Relaxed structures: AlB3N2P2

In AlB3N2P2, every P atom was replaced by As or Sb. Each began in the structure of AlB3N2P2, and the atoms and the lattice relaxed within its symmetry.

AlB3N2As2 (Cm), unstable to distortion according to a learned potential, relaxed in PBEsol (VASP):
{"group": "Cm", "cell": {"a": 11.53, "b": 3.128, "c": 5.44, "beta": 117.38}, "sites": [["Al", "2a", 0.1633, 0.5, 0.8833], ["As", "2a", 0.0867, 0.5, 0.4041], ["As", "2a", 0.3477, 0, 0.5102], ["B", "2a", 0.1468, 0, 0.2746], ["B", "2a", 0.3943, 0, 0.178], ["B", "2a", 0.423, 0.5, 0.797], ["N", "2a", 0.0857, 0, 0.9532], ["N", "2a", 0.3527, 0.5, 0.9996]]}

AlB3N2Sb2 (Cm), unstable to distortion according to a learned potential, relaxed in PBEsol (VASP):
{"group": "Cm", "cell": {"a": 12.601, "b": 2.79, "c": 6.585, "beta": 116.77}, "sites": [["Al", "2a", 0.3227, 0, 0.6026], ["B", "2a", 0.0471, 0, 0.9643], ["B", "2a", 0.173, 0.5, 0.3257], ["B", "2a", 0.3467, 0.5, 0.9767], ["N", "2a", 0.1294, 0, 0.2103], ["N", "2a", 0.4157, 0.5, 0.8445], ["Sb", "2a", 0.1427, 0.5, 0.7678], ["Sb", "2a", 0.4228, 0, 0.3082]]}

AlB3N2As2 (Cm), held on the lattice of AlB3N2P2, relaxed in r2SCAN (VASP):
{"group": "Cm", "cell": {"a": 11.277, "b": 3.045, "c": 5.299, "beta": 117.52}, "sites": [["Al", "2a", 0.1645, 0.5, 0.8875], ["As", "2a", 0.0864, 0.5, 0.4079], ["As", "2a", 0.3475, 0, 0.5085], ["B", "2a", 0.1475, 0, 0.2778], ["B", "2a", 0.3935, 0, 0.1763], ["B", "2a", 0.423, 0.5, 0.793], ["N", "2a", 0.0859, 0, 0.9512], ["N", "2a", 0.3518, 0.5, 0.9978]]}

AlB3N2As2 (Cm), held on the lattice of AlB3N2P2, relaxed in PBEsol (VASP):
{"group": "Cm", "cell": {"a": 11.256, "b": 3.034, "c": 5.291, "beta": 117.55}, "sites": [["Al", "2a", 0.334, 0, 0.107], ["As", "2a", 0.1528, 0.5, 0.4945], ["As", "2a", 0.4141, 0, 0.5887], ["B", "2a", 0.076, 0, 0.2064], ["B", "2a", 0.1078, 0.5, 0.83], ["B", "2a", 0.3531, 0.5, 0.7217], ["N", "2a", 0.1469, 0, 0.0043], ["N", "2a", 0.4154, 0.5, 0.0474]]}
